Relaxed structures: Rb2NiBr4Cl2

In Rb2NiBr4Cl2, one Ni atom in 4 was replaced by Co or Pt. All runs used one cell of 36 atoms, in which the atoms and the lattice relaxed.

Co substituting for Ni in Rb2NiBr4Cl2 (I4/mmm), 1 in 4, spin-polarized, relaxed in r2SCAN:
{"group": "I4/mmm", "cell": {"a": 10.082, "c": 20.795}, "sites": [["Br", "8i", 0, 0.2387, 0], ["Br", "8j", 0, 0.2386, 0.5], ["Br", "16n", 0, 0.2616, 0.2501], ["Cl", "4e", 0, 0, 0.1089], ["Cl", "4e", 0, 0, 0.3927], ["Cl", "8g", 0, 0.5, 0.1427], ["Co", "2a", 0, 0, 0], ["Ni", "2b", 0, 0, 0.5], ["Ni", "4d", 0, 0.5, 0.25], ["Rb", "16m", 0.2493, 0.2493, 0.1256]]}

Co substituting for Ni in Rb2NiBr4Cl2 (I4/mmm), 1 in 4, spin-polarized, relaxed in PBEsol:
{"group": "I4/mmm", "cell": {"a": 9.797, "c": 20.89}, "sites": [["Br", "8i", 0, 0.2429, 0], ["Br", "8j", 0, 0.2426, 0.5], ["Br", "16n", 0, 0.2566, 0.2503], ["Cl", "4e", 0, 0, 0.1067], ["Cl", "4e", 0, 0, 0.3938], ["Cl", "8g", 0, 0.5, 0.144], ["Co", "2a", 0, 0, 0], ["Ni", "2b", 0, 0, 0.5], ["Ni", "4d", 0, 0.5, 0.25], ["Rb", "16m", 0.2481, 0.2481, 0.1248]]}

Co substituting for Ni in Rb2NiBr4Cl2 (I4/mmm), 1 in 4, spin-polarized, relaxed in r2SCAN+rVV10:
{"group": "I4/mmm", "cell": {"a": 9.919, "c": 20.428}, "sites": [["Br", "8i", 0, 0.2421, 0], ["Br", "8j", 0, 0.242, 0.5], ["Br", "16n", 0, 0.2583, 0.2501], ["Cl", "4e", 0, 0, 0.1107], ["Cl", "4e", 0, 0, 0.3909], ["Cl", "8g", 0, 0.5, 0.1408], ["Co", "2a", 0, 0, 0], ["Ni", "2b", 0, 0, 0.5], ["Ni", "4d", 0, 0.5, 0.25], ["Rb", "16m", 0.2493, 0.2493, 0.1254]]}

Pt substituting for Ni in Rb2NiBr4Cl2 (I4/mmm), 1 in 4, relaxed in r2SCAN:
{"group": "I4/mmm", "cell": {"a": 10.183, "c": 20.654}, "sites": [["Br", "8i", 0, 0.2441, 0], ["Br", "8j", 0, 0.2358, 0.5], ["Br", "16n", 0, 0.2638, 0.25], ["Cl", "4e", 0, 0, 0.1133], ["Cl", "4e", 0, 0, 0.3919], ["Cl", "8g", 0, 0.5, 0.1421], ["Ni", "2b", 0, 0, 0.5], ["Ni", "4d", 0, 0.5, 0.25], ["Pt", "2a", 0, 0, 0], ["Rb", "16m", 0.2487, 0.2487, 0.3746]]}

Pt substituting for Ni in Rb2NiBr4Cl2 (I4/mmm), 1 in 4, relaxed in PBEsol:
{"group": "I4/mmm", "cell": {"a": 9.978, "c": 20.571}, "sites": [["Br", "8i", 0, 0.2476, 0], ["Br", "8j", 0, 0.2383, 0.5], ["Br", "16n", 0, 0.2606, 0.25], ["Cl", "4e", 0, 0, 0.113], ["Cl", "4e", 0, 0, 0.3922], ["Cl", "8g", 0, 0.5, 0.1425], ["Ni", "2b", 0, 0, 0.5], ["Ni", "4d", 0, 0.5, 0.25], ["Pt", "2a", 0, 0, 0], ["Rb", "16m", 0.2484, 0.2484, 0.3745]]}

Pt substituting for Ni in Rb2NiBr4Cl2 (I4/mmm), 1 in 4, relaxed in r2SCAN+rVV10:
{"group": "I4/mmm", "cell": {"a": 10.027, "c": 20.267}, "sites": [["Br", "8i", 0, 0.2475, 0], ["Br", "8j", 0, 0.2388, 0.5], ["Br", "16n", 0, 0.2606, 0.25], ["Cl", "4e", 0, 0, 0.1153], ["Cl", "4e", 0, 0, 0.3899], ["Cl", "8g", 0, 0.5, 0.1401], ["Ni", "2b", 0, 0, 0.5], ["Ni", "4d", 0, 0.5, 0.25], ["Pt", "2a", 0, 0, 0], ["Rb", "16m", 0.2489, 0.2489, 0.3747]]}
